Relaxed structures: AlCu

One point defect at a time was put into AlCu: Al vacancy (next to 6 Al and 6 Cu); Al vacancy (next to 3 Al and 8 Cu). The perfect cell has 30 atoms. Its lattice was held, and the atoms relaxed.

AlCu (P-1), relaxed in PBE (VASP):
{"group": "P-1", "cell": {"a": 4.116, "b": 6.385, "c": 6.39, "alpha": 65.34, "beta": 71.48, "gamma": 71.37}, "sites": [["Al", "1h", 0.5, 0.5, 0.5], ["Al", "2i", 0.1559, 0.5392, 0.1493], ["Al", "2i", 0.3783, 0.0058, 0.2379], ["Cu", "1a", 0, 0, 0], ["Cu", "2i", 0.1087, 0.2284, 0.5541], ["Cu", "2i", 0.258, 0.76, 0.7236]]}

A neutral Al vacancy (next to 6 Al and 6 Cu) in AlCu (P-1), 30-atom cell, relaxed in PBE (VASP):
{"group": "P-1", "cell": {"a": 6.896, "b": 8.631, "c": 8.658, "alpha": 70.31, "beta": 66.65, "gamma": 66.46}, "sites": [["Al", "2i", 0.0312, 0.3152, 0.0096], ["Al", "2i", 0.0524, 0.2093, 0.4598], ["Al", "2i", 0.2784, 0.46, 0.2093], ["Al", "2i", 0.3015, 0.3401, 0.6601], ["Al", "2i", 0.3331, 0.6668, 0.6669], ["Al", "2i", 0.3563, 0.9902, 0.6844], ["Al", "2i", 0.3643, 0.8856, 0.1144], ["Cu", "1g", 0, 0.5, 0.5], ["Cu", "2i", 0.0079, 0.9389, 0.7229], ["Cu", "2i", 0.0225, 0.769, 0.2311], ["Cu", "2i", 0.3163, 0.9076, 0.4216], ["Cu", "2i", 0.3301, 0.7231, 0.9389], ["Cu", "2i", 0.3341, 0.1659, 0.1659], ["Cu", "2i", 0.3375, 0.6082, 0.3918], ["Cu", "2i", 0.3545, 0.4215, 0.9077]]}

A neutral Al vacancy (next to 3 Al and 8 Cu) in AlCu (P-1), 30-atom cell, relaxed in PBE (VASP):
29
Lattice="0.0007 -3.93 5.6664 6.1565 6.0502 -0.0021 -6.1924 6.0505 0.0209" pbc="T T T"
Al 2.008 3.595 0.842
Al -0.03 9.628 0.835
Al -2.028 3.595 0.851
Al -0.023 6.546 1.372
Al -4.147 6.605 1.388
Al 4.101 6.604 1.371
Cu -0.008 2.024 1.583
Cu -2.079 8.092 1.578
Cu 2.024 8.09 1.569
Cu -0.003 -0.445 2.504
Cu -2.064 5.608 2.535
Cu 2.02 5.607 2.526
Al -4.129 4.098 2.838
Al 4.095 4.1 2.824
Al -0.017 3.976 3.021
Cu 2.035 2.54 3.142
Cu -0.031 8.611 3.147
Cu -2.061 2.537 3.15
Cu -2.032 0.112 4.09
Cu 2.019 0.109 4.081
Cu -0.027 6.148 4.09
Al -4.107 1.583 4.325
Al 4.079 1.584 4.312
Al -0.005 -1.392 4.824
Al -2.106 4.572 4.832
Al 2.065 4.574 4.825
Cu 0 -3.901 5.643
Cu -2.07 2.119 5.677
Cu 2.029 2.118 5.666
